Relaxed structures: RhNi3Si2

Films of RhNi3Si2 with (010) faces were cut to different thicknesses. Each has the bulk's composition, and bare surfaces. Indices refer to the conventional cell of the ordered crystal (Pmc21). The in-plane lattice was held at the bulk's, and all atoms relaxed.

RhNi3Si2 (Pmc21), relaxed in PBEsol:
{"group": "Pmc2_1", "cell": {"a": 3.604, "b": 6.903, "c": 5.492}, "sites": [["Ni", "2a", 0, 0.071, 0.0005], ["Ni", "2a", 0, 0.3004, 0.6045], ["Ni", "2b", 0.5, 0.1874, 0.3103], ["Rh", "2b", 0.5, 0.4276, 0.9212], ["Si", "2a", 0, 0.3757, 0.2053], ["Si", "2b", 0.5, 0.1205, 0.7138]]}

RhNi3Si2 (Pmc21), relaxed in r2SCAN+rVV10:
{"group": "Pmc2_1", "cell": {"a": 3.589, "b": 6.882, "c": 5.531}, "sites": [["Ni", "2a", 0, 0.0734, 0.0003], ["Ni", "2a", 0, 0.3001, 0.6028], ["Ni", "2b", 0.5, 0.1876, 0.3119], ["Rh", "2b", 0.5, 0.4248, 0.9218], ["Si", "2a", 0, 0.3767, 0.2074], ["Si", "2b", 0.5, 0.1193, 0.7114]]}

The (010) surface of RhNi3Si2 (Pmc21), 6.9 Å film, relaxed in r2SCAN:
12
Lattice="5.555 0 0 0 3.5945 0 0 0 18.9077" pbc="T T F"
Rh 2.417 1.797 6.703
Si 3.88 0 6.898
Ni 0.539 0 7.373
Ni 4.541 1.797 8.154
Si 1.16 1.797 8.628
Ni 2.77 0 8.976
Ni 5.547 0 9.932
Si 3.937 1.797 10.28
Ni 1.764 1.797 10.754
Ni 3.317 0 11.535
Si 1.103 0 12.009
Rh 5.194 1.797 12.205

The (010) surface of RhNi3Si2 (Pmc21), 6.9 Å film, relaxed in PBEsol:
12
Lattice="5.4924 0 0 0 3.6039 0 0 0 18.9077" pbc="T T F"
Rh 2.369 1.802 6.695
Si 3.829 0 6.883
Ni 0.547 0 7.376
Ni 4.485 1.802 8.138
Si 1.156 1.802 8.641
Ni 2.748 0 8.984
Ni 0.002 0 9.924
Si 3.903 1.802 10.267
Ni 1.739 1.802 10.77
Ni 3.293 0 11.532
Si 1.083 0 12.025
Rh 5.115 1.802 12.212

The (010) surface of RhNi3Si2 (Pmc21), 6.9 Å film, relaxed in r2SCAN+rVV10:
12
Lattice="5.53 0 0 0 3.5891 0 0 0 18.9077" pbc="T T F"
Rh 2.397 1.795 6.703
Si 3.864 0 6.89
Ni 0.54 0 7.378
Ni 4.519 1.795 8.15
Si 1.157 1.795 8.636
Ni 2.762 0 8.976
Ni 5.527 0 9.932
Si 3.922 1.795 10.272
Ni 1.754 1.795 10.757
Ni 3.305 0 11.53
Si 1.099 0 12.018
Rh 5.162 1.795 12.205

The (010) surface of RhNi3Si2 (Pmc21), 13.8 Å film, relaxed in r2SCAN:
24
Lattice="5.555 0 0 0 3.5945 0 0 0 25.8114" pbc="T T F"
Rh 2.419 1.797 6.72
Si 3.888 0 6.911
Ni 0.546 0 7.375
Ni 4.55 1.797 8.154
Si 1.154 1.797 8.637
Ni 2.76 0 8.972
Ni 0.01 0 9.968
Si 3.951 1.797 10.276
Ni 1.729 1.797 10.752
Ni 3.344 0 11.521
Si 1.15 0 12.064
Rh 5.113 1.797 12.389
Rh 2.335 1.797 13.422
Si 3.928 0 13.747
Ni 0.567 0 14.291
Ni 4.506 1.797 15.059
Si 1.174 1.797 15.536
Ni 2.787 0 15.843
Ni 5.537 0 16.839
Si 3.932 1.797 17.174
Ni 1.773 1.797 17.657
Ni 3.323 0 18.436
Si 1.111 0 18.901
Rh 5.197 1.797 19.091

The (010) surface of RhNi3Si2 (Pmc21), 13.8 Å film, relaxed in PBEsol:
24
Lattice="5.4924 0 0 0 3.6039 0 0 0 25.8114" pbc="T T F"
Rh 2.374 1.802 6.704
Si 3.836 0 6.895
Ni 0.551 0 7.37
Ni 4.49 1.802 8.141
Si 1.151 1.802 8.637
Ni 2.736 0 8.979
Ni 0.012 0 9.947
Si 3.922 1.802 10.273
Ni 1.702 1.802 10.755
Ni 3.319 0 11.518
Si 1.126 0 12.058
Rh 5.051 1.802 12.407
Rh 2.305 1.802 13.404
Si 3.872 0 13.753
Ni 0.573 0 14.293
Ni 4.448 1.802 15.057
Si 1.175 1.802 15.538
Ni 2.758 0 15.865
Ni 5.482 0 16.832
Si 3.897 1.802 17.175
Ni 1.744 1.802 17.671
Ni 3.297 0 18.441
Si 1.09 0 18.916
Rh 5.12 1.802 19.107

The (010) surface of RhNi3Si2 (Pmc21), 13.8 Å film, relaxed in r2SCAN+rVV10:
24
Lattice="5.53 0 0 0 3.5891 0 0 0 25.8114" pbc="T T F"
Rh 2.399 1.795 6.725
Si 3.87 0 6.909
Ni 0.545 0 7.384
Ni 4.526 1.795 8.157
Si 1.15 1.795 8.648
Ni 2.75 0 8.979
Ni 0.011 0 9.97
Si 3.937 1.795 10.277
Ni 1.72 1.795 10.758
Ni 3.333 0 11.521
Si 1.145 0 12.065
Rh 5.089 1.795 12.394
Rh 2.324 1.795 13.418
Si 3.91 0 13.746
Ni 0.568 0 14.29
Ni 4.485 1.795 15.054
Si 1.172 1.795 15.534
Ni 2.776 0 15.841
Ni 5.515 0 16.833
Si 3.915 1.795 17.164
Ni 1.761 1.795 17.654
Ni 3.31 0 18.427
Si 1.105 0 18.902
Rh 5.164 1.795 19.086

The (010) surface of RhNi3Si2 (Pmc21), 20.7 Å film, relaxed in r2SCAN:
36
Lattice="5.555 0 0 0 3.5945 0 0 0 32.7151" pbc="T T F"
Rh 2.423 1.797 6.723
Si 3.891 0 6.916
Ni 0.549 0 7.38
Ni 4.553 1.797 8.158
Si 1.158 1.797 8.64
Ni 2.764 0 8.978
Ni 0.012 0 9.972
Si 3.955 1.797 10.28
Ni 1.732 1.797 10.755
Ni 3.345 0 11.529
Si 1.152 0 12.065
Rh 5.118 1.797 12.391
Rh 2.336 1.797 13.431
Si 3.927 0 13.755
Ni 0.563 0 14.291
Ni 4.504 1.797 15.064
Si 1.165 1.797 15.536
Ni 2.773 0 15.846
Ni 5.551 0 16.869
Si 3.942 1.797 17.179
Ni 1.727 1.797 17.651
Ni 3.341 0 18.424
Si 1.15 0 18.96
Rh 5.113 1.797 19.284
Rh 2.341 1.797 20.324
Si 3.929 0 20.65
Ni 0.568 0 21.186
Ni 4.51 1.797 21.96
Si 1.177 1.797 22.435
Ni 2.789 0 22.743
Ni 5.542 0 23.737
Si 3.936 1.797 24.075
Ni 1.776 1.797 24.557
Ni 3.327 0 25.335
Si 1.114 0 25.799
Rh 5.2 1.797 25.992

The (010) surface of RhNi3Si2 (Pmc21), 20.7 Å film, relaxed in PBEsol:
36
Lattice="5.4924 0 0 0 3.6039 0 0 0 32.7151" pbc="T T F"
Rh 2.377 1.802 6.701
Si 3.838 0 6.895
Ni 0.554 0 7.37
Ni 4.492 1.802 8.14
Si 1.154 1.802 8.634
Ni 2.74 0 8.98
Ni 0.014 0 9.945
Si 3.925 1.802 10.274
Ni 1.705 1.802 10.752
Ni 3.32 0 11.522
Si 1.126 0 12.053
Rh 5.055 1.802 12.407
Rh 2.306 1.802 13.404
Si 3.871 0 13.758
Ni 0.57 0 14.287
Ni 4.445 1.802 15.062
Si 1.169 1.802 15.528
Ni 2.745 0 15.866
Ni 5.491 0 16.849
Si 3.915 1.802 17.188
Ni 1.699 1.802 17.653
Ni 3.316 0 18.428
Si 1.125 0 18.957
Rh 5.052 1.802 19.311
Rh 2.309 1.802 20.308
Si 3.872 0 20.662
Ni 0.574 0 21.193
Ni 4.451 1.802 21.963
Si 1.179 1.802 22.442
Ni 2.76 0 22.77
Ni 5.486 0 23.735
Si 3.9 1.802 24.081
Ni 1.746 1.802 24.575
Ni 3.3 0 25.345
Si 1.092 0 25.82
Rh 5.123 1.802 26.014

The (010) surface of RhNi3Si2 (Pmc21), 20.7 Å film, relaxed in r2SCAN+rVV10:
36
Lattice="5.53 0 0 0 3.5891 0 0 0 32.7151" pbc="T T F"
Rh 2.403 1.795 6.734
Si 3.873 0 6.92
Ni 0.548 0 7.394
Ni 4.529 1.795 8.168
Si 1.154 1.795 8.657
Ni 2.754 0 8.991
Ni 0.013 0 9.98
Si 3.94 1.795 10.288
Ni 1.724 1.795 10.766
Ni 3.334 0 11.536
Si 1.145 0 12.071
Rh 5.094 1.795 12.402
Rh 2.324 1.795 13.431
Si 3.908 0 13.761
Ni 0.564 0 14.295
Ni 4.483 1.795 15.065
Si 1.163 1.795 15.538
Ni 2.762 0 15.851
Ni 5.527 0 16.864
Si 3.928 1.795 17.177
Ni 1.718 1.795 17.65
Ni 3.329 0 18.42
Si 1.143 0 18.954
Rh 5.089 1.795 19.284
Rh 2.329 1.795 20.313
Si 3.91 0 20.644
Ni 0.569 0 21.179
Ni 4.489 1.795 21.949
Si 1.175 1.795 22.427
Ni 2.778 0 22.735
Ni 5.519 0 23.724
Si 3.919 1.795 24.058
Ni 1.764 1.795 24.547
Ni 3.313 0 25.321
Si 1.108 0 25.796
Rh 5.168 1.795 25.981
